Relaxed structures: Sc2Ag2C

The outermost plane of Sc on both faces of a (11-20) film of Sc2Ag2C was replaced by Mg, Lu or Hf. The film has 30 atoms in its cell. They relaxed, at the in-plane lattice that an earlier step gave it.

A (11-20) film of Sc2Ag2C, about 10 Å thick (on the ordered crystal's own axes), relaxed in PBEsol:
30
Lattice="9.3767 0.0093 0 -1.1271 5.503 0 0 0 21.1207" pbc="T T F"
Sc 7.944 0.836 6.48
Sc 0.306 4.676 6.48
C -0.564 2.751 6.589
Ag 5.282 2.005 7.049
Ag 2.968 3.507 7.049
C 0 0 7.918
Sc 0.832 2.06 8.09
Sc 7.417 3.452 8.09
Ag 3.395 0.578 8.303
Ag 4.854 4.934 8.303
Sc 8.012 0.7 9.712
Sc 0.238 4.812 9.712
C -0.564 2.751 9.777
Ag 5.37 2.123 9.901
Ag 2.88 3.389 9.901
Ag 3.443 0.638 11.219
Ag 4.806 4.875 11.219
C 0 0 11.344
Sc 0.802 2.06 11.409
Sc 7.448 3.452 11.409
Ag 5.418 2.182 12.817
Ag 2.832 3.33 12.817
Sc 7.981 0.7 13.031
Sc 0.269 4.812 13.031
C -0.564 2.751 13.202
Ag 3.532 0.755 14.072
Ag 4.718 4.757 14.072
C 0 0 14.531
Sc 0.869 1.924 14.641
Sc 7.38 3.588 14.641

A (11-20) film of Sc2Ag2C, about 10 Å thick (on the ordered crystal's own axes), relaxed in r2SCAN:
30
Lattice="9.3767 0.0093 0 -1.1271 5.503 0 0 0 21.1207" pbc="T T F"
Sc 7.945 0.836 6.403
Sc 0.304 4.676 6.403
C -0.564 2.751 6.531
Ag 5.279 1.997 6.954
Ag 2.971 3.515 6.954
C 0 0 7.888
Sc 0.838 2.062 8.044
Sc 7.412 3.45 8.044
Ag 3.393 0.584 8.25
Ag 4.857 4.928 8.25
Sc 8.008 0.698 9.697
Sc 0.241 4.814 9.697
C -0.564 2.751 9.768
Ag 5.37 2.124 9.882
Ag 2.879 3.388 9.882
Ag 3.443 0.637 11.239
Ag 4.807 4.876 11.239
C 0 0 11.353
Sc 0.805 2.063 11.423
Sc 7.445 3.449 11.423
Ag 5.421 2.177 12.871
Ag 2.829 3.335 12.871
Sc 7.975 0.699 13.077
Sc 0.275 4.813 13.077
C -0.564 2.751 13.233
Ag 3.535 0.763 14.167
Ag 4.715 4.749 14.167
C 0 0 14.59
Sc 0.868 1.925 14.718
Sc 7.382 3.588 14.718

A (11-20) film of Sc2Ag2C, about 10 Å thick (on the ordered crystal's own axes), with Mg for the outermost Sc, relaxed in PBEsol:
30
Lattice="9.3767 0.0093 0 -1.1271 5.503 0 0 0 21.1619" pbc="T T F"
Mg 7.928 0.822 6.617
C -0.564 2.751 6.617
Mg 0.322 4.69 6.617
Ag 5.278 1.941 7.045
Ag 2.972 3.571 7.045
Sc 0.804 2.016 8.02
Sc 7.445 3.496 8.02
C 0 0 8.172
Ag 3.398 0.579 8.366
Ag 4.852 4.934 8.366
Sc 8.024 0.717 9.759
C -0.564 2.751 9.76
Sc 0.226 4.795 9.759
Ag 5.357 2.132 9.886
Ag 2.893 3.38 9.886
Ag 3.457 0.628 11.276
Ag 4.793 4.884 11.276
C 0 0 11.402
Sc 0.79 2.044 11.403
Sc 7.46 3.468 11.403
Ag 5.415 2.182 12.796
Ag 2.834 3.33 12.796
C -0.564 2.751 12.99
Sc 8.009 0.745 13.142
Sc 0.241 4.768 13.142
Ag 3.535 0.82 14.117
Ag 4.714 4.692 14.117
C 0 0 14.545
Mg 0.886 1.939 14.545
Mg 7.364 3.573 14.545

A (11-20) film of Sc2Ag2C, about 10 Å thick (on the ordered crystal's own axes), with Mg for the outermost Sc, relaxed in r2SCAN:
30
Lattice="9.3767 0.0093 0 -1.1271 5.503 0 0 0 21.1619" pbc="T T F"
Mg 7.947 0.822 6.554
C -0.564 2.751 6.559
Mg 0.303 4.691 6.554
Ag 5.27 1.92 6.946
Ag 2.98 3.592 6.946
Sc 0.807 2.023 7.971
Sc 7.443 3.49 7.971
C 0 0 8.126
Ag 3.394 0.579 8.315
Ag 4.856 4.933 8.315
Sc 8.026 0.713 9.741
Sc 0.224 4.799 9.741
C -0.564 2.751 9.756
Ag 5.356 2.132 9.867
Ag 2.893 3.381 9.867
Ag 3.457 0.629 11.295
Ag 4.793 4.883 11.295
C 0 0 11.406
Sc 0.787 2.048 11.421
Sc 7.462 3.465 11.421
Ag 5.42 2.181 12.847
Ag 2.83 3.331 12.847
C -0.564 2.751 13.036
Sc 8.007 0.738 13.191
Sc 0.243 4.774 13.191
Ag 3.544 0.841 14.215
Ag 4.706 4.671 14.215
C 0 0 14.603
Mg 0.867 1.939 14.608
Mg 7.383 3.573 14.608

A (11-20) film of Sc2Ag2C, about 10 Å thick (on the ordered crystal's own axes), with Lu for the outermost Sc, relaxed in PBEsol:
30
Lattice="9.3767 0.0093 0 -1.1271 5.503 0 0 0 21.1619" pbc="T T F"
Lu 7.879 0.762 6.387
Lu 0.37 4.751 6.387
C -0.564 2.751 6.584
Ag 5.275 2.022 7.062
Ag 2.974 3.49 7.062
C 0 0 7.96
Sc 0.818 2.064 8.093
Sc 7.432 3.448 8.093
Ag 3.404 0.599 8.344
Ag 4.845 4.913 8.344
Sc 8.015 0.7 9.729
Sc 0.235 4.812 9.729
C -0.564 2.751 9.798
Ag 5.375 2.124 9.917
Ag 2.874 3.388 9.917
Ag 3.438 0.637 11.245
Ag 4.812 4.875 11.245
C 0 0 11.364
Sc 0.798 2.061 11.433
Sc 7.451 3.451 11.433
Ag 5.409 2.162 12.817
Ag 2.841 3.351 12.817
Sc 7.995 0.696 13.069
Sc 0.254 4.816 13.069
C -0.564 2.751 13.202
Ag 3.538 0.739 14.1
Ag 4.712 4.774 14.1
C 0 0 14.578
Lu 0.934 1.999 14.775
Lu 7.316 3.513 14.775

A (11-20) film of Sc2Ag2C, about 10 Å thick (on the ordered crystal's own axes), with Lu for the outermost Sc, relaxed in r2SCAN:
30
Lattice="9.3767 0.0093 0 -1.1271 5.503 0 0 0 21.1619" pbc="T T F"
Lu 7.886 0.766 6.303
Lu 0.364 4.746 6.303
C -0.564 2.751 6.53
Ag 5.271 2.012 6.97
Ag 2.979 3.501 6.97
C 0 0 7.93
Sc 0.823 2.065 8.046
Sc 7.427 3.447 8.046
Ag 3.401 0.604 8.295
Ag 4.848 4.909 8.295
Sc 8.013 0.697 9.712
Sc 0.237 4.815 9.712
C -0.564 2.751 9.791
Ag 5.377 2.125 9.898
Ag 2.873 3.387 9.898
Ag 3.436 0.635 11.263
Ag 4.814 4.877 11.263
C 0 0 11.371
Sc 0.8 2.063 11.449
Sc 7.449 3.449 11.449
Ag 5.412 2.157 12.867
Ag 2.838 3.355 12.867
Sc 7.99 0.696 13.116
Sc 0.259 4.817 13.116
C -0.564 2.751 13.232
Ag 3.542 0.749 14.192
Ag 4.707 4.763 14.192
C 0 0 14.632
Lu 0.927 1.994 14.859
Lu 7.322 3.518 14.859

A (11-20) film of Sc2Ag2C, about 10 Å thick (on the ordered crystal's own axes), with Hf for the outermost Sc, relaxed in PBEsol:
30
Lattice="9.3767 0.0093 0 -1.1271 5.503 0 0 0 21.1619" pbc="T T F"
Hf 8.025 0.832 6.507
Hf 0.224 4.681 6.507
C -0.564 2.751 6.576
Ag 5.301 1.996 7.038
Ag 2.948 3.517 7.038
C 0 0 7.944
Sc 0.857 2.102 8.158
Sc 7.393 3.41 8.158
Ag 3.38 0.583 8.266
Ag 4.869 4.929 8.266
Sc 8.005 0.701 9.729
Sc 0.245 4.811 9.729
C -0.564 2.751 9.803
Ag 5.358 2.111 9.922
Ag 2.892 3.401 9.922
Ag 3.455 0.65 11.24
Ag 4.794 4.862 11.24
C 0 0 11.359
Sc 0.808 2.06 11.433
Sc 7.441 3.452 11.433
Ag 5.433 2.178 12.896
Ag 2.817 3.334 12.896
Sc 7.956 0.658 13.004
Sc 0.294 4.854 13.004
C -0.564 2.751 13.218
Ag 3.512 0.765 14.124
Ag 4.738 4.747 14.124
C 0 0 14.586
Hf 0.788 1.929 14.655
Hf 7.462 3.583 14.655

A (11-20) film of Sc2Ag2C, about 10 Å thick (on the ordered crystal's own axes), with Hf for the outermost Sc, relaxed in r2SCAN:
30
Lattice="9.3767 0.0093 0 -1.1271 5.503 0 0 0 21.1619" pbc="T T F"
Hf 8.054 0.827 6.413
Hf 0.195 4.685 6.413
C -0.564 2.751 6.536
Ag 5.296 1.986 6.93
Ag 2.953 3.527 6.93
C 0 0 7.903
Sc 0.869 2.107 8.118
Sc 7.381 3.406 8.118
Ag 3.375 0.576 8.192
Ag 4.875 4.936 8.192
Sc 8.002 0.692 9.72
Sc 0.248 4.82 9.72
C -0.564 2.751 9.788
Ag 5.355 2.105 9.897
Ag 2.895 3.407 9.897
Ag 3.459 0.656 11.265
Ag 4.791 4.856 11.265
C 0 0 11.374
Sc 0.812 2.068 11.442
Sc 7.438 3.444 11.442
Sc 7.944 0.654 13.044
Ag 5.438 2.184 12.97
Ag 2.811 3.328 12.97
Sc 0.305 4.858 13.044
C -0.564 2.751 13.259
Ag 3.517 0.775 14.232
Ag 4.733 4.737 14.232
C 0 0 14.626
Hf 0.759 1.933 14.748
Hf 7.491 3.579 14.748
